Na2Hg2CS (P-6m2)

Na2Hg2CS was modelled from Na2Hg2CSe (P-6m2; itself made from KHgSb by substitution) by replacing Se by S.

Method
LDA: plane-wave DFT (VASP), gave the structure
MACE-MPA-0: machine-learned potential, relaxed for itself
PW91: plane-wave DFT (Quantum ESPRESSO), relaxed for itself

Computing times, on virtual CPUs of a shared server
Method | k-points | One run
LDA (VASP) | 11×11×5 | not given
PW91 (Quantum ESPRESSO) | 11×11×5 | 74 s on 4 CPUs
r2SCAN (GPAW) | 11×11×5 | not given
MACE-MPA-0 | n/a | under 1 s on 1 CPU
One run is the wall time to compute the 6-atom cell from scratch, at fixed geometry with those k-points, plus any analysis of its bands, orbitals and charges, which differs between methods.

A machine-learned potential finds that this structure, once disturbed, distorts and gains at least 297 meV per atom. The formation energy's elemental references include diamond-cubic C and the S8 molecule.

Properties
Formation energy (eV/atom): LDA gives 0.416, MACE-MPA-0 gives 0.396
Volume per atom (Å³): LDA gives 19.76, MACE-MPA-0 gives 21.32, PW91 gives 22.60

It has no band gap in LDA.

Stability
At 0 K, MACE-MPA-0 finds it unstable against strain. In LDA it is unstable against its elements.

Structure
The crystal is hexagonal, P-6m2 (No. 187), with a = 4.174 Å, c = 7.858 Å. Its sites are C 1f (2/3, 1/3, 1/2); Na 2g (0, 0, 0.289); S 1c (1/3, 2/3, 0); Hg 1d (1/3, 2/3, 1/2), 1e (2/3, 1/3, 0).